Computed properties of YRhPtZn (F-43m)

This crystal was built from YRhPdZn (F-43m) by replacing Pd by Pt.

r2SCAN: meta-GGA DFT (our DFT code), gave the structure
HSE06: hybrid DFT (our DFT code), relaxed for itself
PBEsol: plane-wave DFT (our DFT code), relaxed for itself
PBEsol+SOC: plane-wave DFT (VASP), at the r2SCAN geometry

Computing times, on virtual CPUs of a shared AMD EPYC server
Method | k-points | One run
r2SCAN (our DFT code) | 10×10×10 | 28 s on 1 CPU
r2SCAN (VASP) | 10×10×10 | not given
PBEsol (our DFT code) | 10×10×10 | 19 s on 1 CPU
PBEsol+SOC (VASP) | 10×10×10 | not given
OFR2 (VASP) | 10×10×10 | not given
r2SCAN+D3(BJ) (our DFT code) | 10×10×10 | 15 s on 1 CPU
HSE06 (our DFT code) | 8×8×8 | 33 s on 4 CPUs
PBEsol+DMFT (w2dynamics) | 16×16×16 | not given
One run is the wall time to compute the 4-atom cell from scratch, at fixed geometry with those k-points, plus any analysis of its bands, orbitals and charges, which differs between methods. DMFT's k-points and times are for primitive cells, which can have fewer atoms, and one run covers its bands and all the iterations of its loop.

A machine-learned potential finds that this structure, once disturbed, distorts and gains at least 10 meV per atom. The Fermi velocity is from interpolated bands, which at times puts it 10 to 20% too low. HSE06 tends to make a metal's bands too wide and its moments too large, so a GGA is often nearer to measurement. The density of states is a broadened average over interpolated bands, and can be 20% or more from the value at the Fermi level itself.

The crystal is cubic, F-43m (No. 216), with a = 6.482 Å. Its sites are Zn 4b (0, 0, 1/2); Y 4a (0, 0, 0); Rh 4c (1/4, 1/4, 1/4); Pt 4d (1/4, 1/4, 3/4).

At 0 K, PBEsol finds it unstable against strain.

Formation energy (eV/atom): r2SCAN gives −0.782, HSE06 gives −0.904, PBEsol gives −0.701
Volume per atom (Å³): r2SCAN gives 17.02, HSE06 gives 17.06, PBEsol gives 16.63
Density of states at E_F (states/eV per atom): r2SCAN gives 0.50, HSE06 gives 0.40, PBEsol gives 0.51, PBEsol+SOC gives 0.49
Highest phonon at Γ (cm⁻¹): HSE06 gives 200, PBEsol gives 202
Mean Fermi velocity (10⁵ m/s): r2SCAN gives 4.5, HSE06 gives 4.8, PBEsol gives 4.3, PBEsol+SOC gives 4.0

It has no band gap in r2SCAN. It has none in HSE06 either. Dynamical mean-field theory (PBEsol+DMFT in w2dynamics; U = 4.5 eV and J = 0.67 eV on Rh d) describes the paramagnet at 600 K. Such results depend on U and J. The paramagnet is a Fermi liquid. It has a mass enhancement of 1.1 and no large unscreened d moment.